Crystal record: AgSbI4 (R-3m)

AgSbI4 was derived from LiSbI4 (R-3m; itself made from CdF2 by substitution) by replacing Li by Ag.

How was it computed?
We optimised the atoms and lattice with plane-wave PBE in GPAW, keeping the symmetry. We then ran the hybrid HSE03 (VASP) on the result. For comparison we relaxed it with the machine-learned potential PET-MAD-S 1.6.

Computing times, on virtual CPUs of a shared server
Method | k-points | One run
PBE (GPAW) | 5×5×5 | 3.1 min on 2 CPUs
rSCAN (VASP) | 5×5×5 | not given
HSE03 (VASP) | 3×3×3 | not given
PET-MAD-S 1.6 | n/a | under 1 s on 1 CPU
One run is the wall time to compute the 6-atom cell from scratch, at fixed geometry with those k-points, plus any analysis of its bands, orbitals and charges, which differs between methods.

The cell's proportions changed by 26% as it relaxed. A machine-learned potential finds that this structure, once disturbed, distorts and gains at least 235 meV per atom. The HSE03 k-mesh misses a band edge, which was reached by a step of 0.32 eV along the PBE bands. Spin-orbit coupling is left out of the properties listed below, though the crystal holds I. The formation energy's elemental references include the I2 molecule.

What does the calculation predict?
Property | Method and value
Band gap (eV) | PBE gives 0.61, HSE03 gives 0.98
Formation energy (eV/atom) | PBE gives −0.170, PET-MAD-S 1.6 gives −0.206
Volume per atom (Å³) | PBE gives 37.86, PET-MAD-S 1.6 gives 37.25
Highest TO phonon at Γ (cm⁻¹) | PBE gives 122, PET-MAD-S 1.6 gives 115

In PBE the gap is indirect; the valence edge is mainly I p; the conduction edge is mainly Sb p and I p. Local-orbital PBE+D3(BJ) in the program CP2K disagrees on the band gap, giving 0.31 eV.

What is known of its stability?
At 0 K, PBE finds it unstable, with imaginary vibration at the zone centre (down to 80i cm⁻¹).

Where are the atoms?
The crystal is trigonal (R-3m). Its primitive cell in fractional coordinates:
a, b, c = 6.018, 6.018, 8.034 Å; α, β, γ = 90°, 112°, 120°
Ag 0 0 0
Sb 0 0.5 0.5
I 0.731 0.3655 0.0965
I 0.2621 0.131 0.3931
I 0.7379 0.869 0.6069
I 0.269 0.6345 0.9035